Relaxed structures: LaY2Ni9

In LaY2Ni9, one Ni atom in 27 (site 3 of 3) was replaced by Co or Pd. All runs used one cell of 36 atoms, in which the atoms and the lattice relaxed.

LaY2Ni9 (C2/m), relaxed in r2SCAN:
{"group": "C2/m", "cell": {"a": 8.619, "b": 4.972, "c": 8.573, "beta": 109.55}, "sites": [["La", "2a", 0, 0, 0], ["Ni", "2d", 0, 0.5, 0.5], ["Ni", "4i", 0.0832, 0.5, 0.2493], ["Ni", "4i", 0.1676, 0.5, 0.0021], ["Ni", "8j", 0.1668, 0.25, 0.7506], ["Y", "4i", 0.1399, 0, 0.4196]]}

LaY2Ni9 (C2/m), relaxed in PBEsol:
{"group": "C2/m", "cell": {"a": 8.56, "b": 4.94, "c": 8.511, "beta": 109.57}, "sites": [["La", "2a", 0, 0, 0], ["Ni", "2d", 0, 0.5, 0.5], ["Ni", "4i", 0.0835, 0.5, 0.2497], ["Ni", "4i", 0.1674, 0.5, 0.0018], ["Ni", "8j", 0.1668, 0.2497, 0.7502], ["Y", "4i", 0.1398, 0, 0.4195]]}

LaY2Ni9 (C2/m), relaxed in HSE06:
{"group": "C2/m", "cell": {"a": 8.587, "b": 4.959, "c": 8.643, "beta": 109.4}, "sites": [["La", "2a", 0, 0, 0], ["Ni", "2d", 0, 0.5, 0.5], ["Ni", "4i", 0.0841, 0.5, 0.2512], ["Ni", "4i", 0.1674, 0.5, 0.0017], ["Ni", "8j", 0.1664, 0.2496, 0.7487], ["Y", "4i", 0.1388, 0, 0.4166]]}

Co substituting for Ni (site 3 of 3) in LaY2Ni9 (C2/m), 1 in 27, spin-polarized, relaxed in r2SCAN (doubtful: the cells may be in different spin or electronic states, so their differences needn't come from the stated change):
36
Lattice="-2.4801 1.4319 8.064 7.4733 -4.3147 0.0136 0.0069 8.6414 -0.0068" pbc="T T T"
Ni 4.978 -2.874 0.027
La 0.007 -0.004 0
La 5.001 0.02 0.013
Ni 2.495 1.422 0.004
La 2.49 4.3 0.006
Ni 0.023 5.77 -0.003
Ni 3.745 -2.162 2.019
Ni 6.226 -2.156 2.023
Ni 2.497 0.003 2.009
Ni 1.255 2.157 2.001
Ni 3.74 2.158 2.003
Ni 6.239 2.161 2.008
Ni 0.008 4.323 1.996
Ni 4.988 4.328 2.016
Ni 1.253 6.477 2.002
Y -0.001 0 3.369
Y 4.981 -0.004 3.388
Y 2.5 4.33 3.382
Ni 2.469 -1.425 4.041
Ni 0.005 2.873 4.033
Ni 4.994 2.886 4.04
Y 4.977 -2.874 4.703
Y 2.5 1.463 4.671
Y -0.01 5.745 4.664
Co 1.264 -0.73 6.082
Ni 3.736 -0.703 6.08
Ni 0.027 1.421 6.059
Ni 4.99 1.432 6.068
Ni -1.239 3.594 6.06
Ni 1.262 3.603 6.061
Ni 3.749 3.603 6.066
Ni 2.484 5.757 6.073
Ni -1.21 7.908 6.053
Ni 0.034 -0.02 8.055
Ni 4.985 -0.018 8.067
Ni 2.514 4.334 8.06

Co substituting for Ni (site 3 of 3) in LaY2Ni9 (C2/m), 1 in 27, spin-polarized, relaxed in PBEsol:
36
Lattice="-2.4697 1.4259 8.014 7.4097 -4.278 0.0002 0.0052 8.565 -0.0001" pbc="T T T"
La 7.407 -4.276 0.001
Ni 4.904 -2.832 0.01
La 4.951 0.015 0.002
Ni 2.469 1.415 0.009
La 2.468 4.27 0.002
Ni 0.014 5.719 0.008
Ni 3.708 -2.141 2.009
Ni 6.171 -2.138 2
Ni 2.473 0.002 1.998
Ni 1.24 2.14 1.999
Ni 3.706 2.142 1.994
Ni 6.182 2.144 1.999
Ni 0.003 4.285 1.994
Ni 4.942 4.29 1.999
Ni 1.24 6.423 1.998
Y 0 0 3.357
Y 4.939 -0.001 3.362
Y 2.476 4.288 3.362
Ni 2.453 -1.416 4.011
Ni 0.003 2.851 4.007
Ni 4.947 2.859 4.007
Y 2.473 1.436 4.646
Y -0.002 5.706 4.646
Y 4.936 -2.85 4.664
Co 1.24 -0.716 6.023
Ni 3.694 -0.699 6.02
Ni 0.02 1.414 6.014
Ni 4.943 1.427 6.015
Ni -1.236 3.566 6.013
Ni 1.241 3.57 6.015
Ni 3.709 3.575 6.013
Ni 2.458 5.716 6.02
Ni -1.21 7.841 6.014
Ni 0.025 -0.015 8
Ni 4.938 -0.005 8.001
Ni 2.479 4.291 8.001

Co substituting for Ni (site 3 of 3) in LaY2Ni9 (C2/m), 1 in 27, spin-polarized, relaxed in HSE06 (doubtful):
36
Lattice="-2.4498 1.4144 8.5826 7.4253 -4.287 0.0322 -0.0074 8.5612 -0.0161" pbc="T T T"
Ni 4.985 -2.878 0.037
La 0.008 -0.005 0.003
La 4.959 -0.008 0.016
Ni -0.003 2.852 0
Ni 4.947 2.851 0.016
La 2.479 4.271 0
Ni 3.725 -2.151 2.125
Ni 6.191 -2.15 2.149
Ni 2.48 -0.003 2.121
Ni 1.244 2.136 2.113
Ni 3.711 2.131 2.124
Ni 6.19 2.129 2.129
Ni 0.003 4.282 2.108
Ni 4.95 4.274 2.133
Ni 1.235 6.415 2.105
Y 0.01 -0.006 3.526
Y 4.945 -0.013 3.535
Y 2.476 4.285 3.519
Ni 2.472 -1.427 4.323
Ni 4.951 2.844 4.308
Ni 0.005 2.851 4.292
Y -0.014 5.687 5.046
Y 4.956 -2.861 5.086
Y 2.486 1.443 5.062
Co 1.257 -0.726 6.484
Ni 3.741 -0.732 6.495
Ni 0.008 1.422 6.472
Ni 4.961 1.405 6.493
Ni -1.221 3.561 6.474
Ni 1.256 3.562 6.477
Ni 3.723 3.551 6.49
Ni 2.497 5.688 6.479
Ni -1.235 7.843 6.456
Ni 0.034 -0.02 8.573
Ni 0.027 2.834 8.583
Ni -2.448 7.12 8.567

Pd substituting for Ni (site 3 of 3) in LaY2Ni9 (C2/m), 1 in 27, relaxed in r2SCAN:
36
Lattice="-2.5097 1.449 8.0965 7.5399 -4.3531 0.0044 -0.0467 8.6254 -0.0022" pbc="T T T"
Ni 5.167 -2.983 0.042
Ni 2.374 -1.37 0.02
La 4.999 -0.036 0.012
Ni 2.525 1.437 0.029
La 2.484 4.313 0.01
Ni -0.029 5.72 0.026
Ni 3.778 -2.181 1.97
Ni 6.287 -2.188 2.035
Ni 2.506 -0.004 2.035
Ni 3.747 2.138 2.03
Ni 6.247 2.116 2.019
Ni 1.245 2.157 2.017
Ni -0.024 4.311 2.028
Ni 4.992 4.274 2.033
Ni 1.21 6.457 2.033
Y -0.002 0.001 3.384
Y 5.008 -0.031 3.394
Y 2.484 4.304 3.392
Ni 2.57 -1.484 4.012
Ni -0.01 2.881 4.049
Ni 4.993 2.84 4.051
Y 5.041 -2.91 4.68
Y 2.512 1.439 4.687
Y -0.037 5.73 4.685
Ni 3.831 -0.761 6.058
Pd 1.246 -0.719 6.098
Ni 5.004 1.409 6.078
Ni -0.063 1.493 6.081
Ni -1.259 3.625 6.088
Ni 1.235 3.587 6.076
Ni 3.725 3.55 6.09
Ni 2.528 5.688 6.056
Ni -1.371 7.933 6.079
La 5.029 -2.903 8.095
Ni 4.997 0 8.086
Ni 2.452 4.298 8.084

Pd substituting for Ni (site 3 of 3) in LaY2Ni9 (C2/m), 1 in 27, relaxed in PBEsol:
36
Lattice="-2.4917 1.4386 8.0375 7.4836 -4.3207 0.0036 -0.0411 8.5702 -0.0018" pbc="T T T"
Ni 5.117 -2.954 0.037
Ni 2.368 -1.367 0.02
La 4.965 -0.032 0.01
Ni 2.502 1.431 0.025
La 2.469 4.287 0.009
Ni -0.029 5.688 0.023
Ni 3.75 -2.165 1.958
Ni 6.239 -2.171 2.023
Ni 2.487 -0.001 2.022
Ni 1.238 2.144 2.006
Ni 3.72 2.126 2.017
Ni 6.205 2.106 2.008
Ni -0.022 4.286 2.015
Ni 4.959 4.253 2.021
Ni 1.203 6.417 2.021
Y -0.001 0.001 3.357
Y 4.972 -0.028 3.368
Y 2.469 4.279 3.366
Ni 2.549 -1.472 3.984
Ni 4.959 2.825 4.021
Ni -0.008 2.864 4.019
Y 5.002 -2.888 4.649
Y 2.493 1.432 4.655
Y -0.035 5.695 4.653
Ni 3.801 -0.752 6.012
Ni 4.97 1.402 6.031
Ni -0.058 1.479 6.034
Ni 3.7 3.531 6.042
Ni -1.249 3.6 6.04
Ni 1.23 3.565 6.029
Ni 2.511 5.654 6.01
Ni -1.351 7.881 6.032
Pd 1.237 -0.714 6.051
La 4.991 -2.881 8.036
Ni 4.966 -0.002 8.03
Ni 2.443 4.27 8.028

Pd substituting for Ni (site 3 of 3) in LaY2Ni9 (C2/m), 1 in 27, relaxed in HSE06:
36
Lattice="-2.5025 1.4448 8.1665 7.5111 -4.3365 0.0015 -0.0394 8.6048 -0.0008" pbc="T T T"
Ni 5.143 -2.969 0.035
Ni 2.376 -1.372 0.024
La 4.983 -0.028 0.008
Ni 2.515 1.446 0.025
La 2.476 4.303 0.008
Ni -0.034 5.704 0.025
Ni 3.765 -2.174 1.997
Ni 6.261 -2.181 2.066
Ni 2.495 0.002 2.065
Ni 3.732 2.137 2.062
Ni 6.228 2.114 2.053
Ni 1.244 2.154 2.052
Ni -0.024 4.304 2.062
Ni 4.98 4.274 2.065
Ni 1.206 6.443 2.065
Y 0 0 3.389
Y 4.984 -0.03 3.396
Y 2.479 4.304 3.395
Ni 2.561 -1.479 4.046
Ni 4.977 2.838 4.086
Ni -0.008 2.876 4.085
Y 5.024 -2.901 4.748
Y 2.507 1.447 4.748
Y -0.039 5.71 4.747
Ni 3.82 -0.755 6.091
Pd 1.24 -0.716 6.136
Ni 4.987 1.408 6.114
Ni -0.063 1.487 6.122
Ni 3.709 3.541 6.126
Ni -1.252 3.622 6.125
Ni 1.235 3.582 6.113
Ni 2.525 5.674 6.09
Ni -1.359 7.916 6.121
La 5.01 -2.892 8.16
Ni 4.981 0.004 8.158
Ni 2.448 4.289 8.157
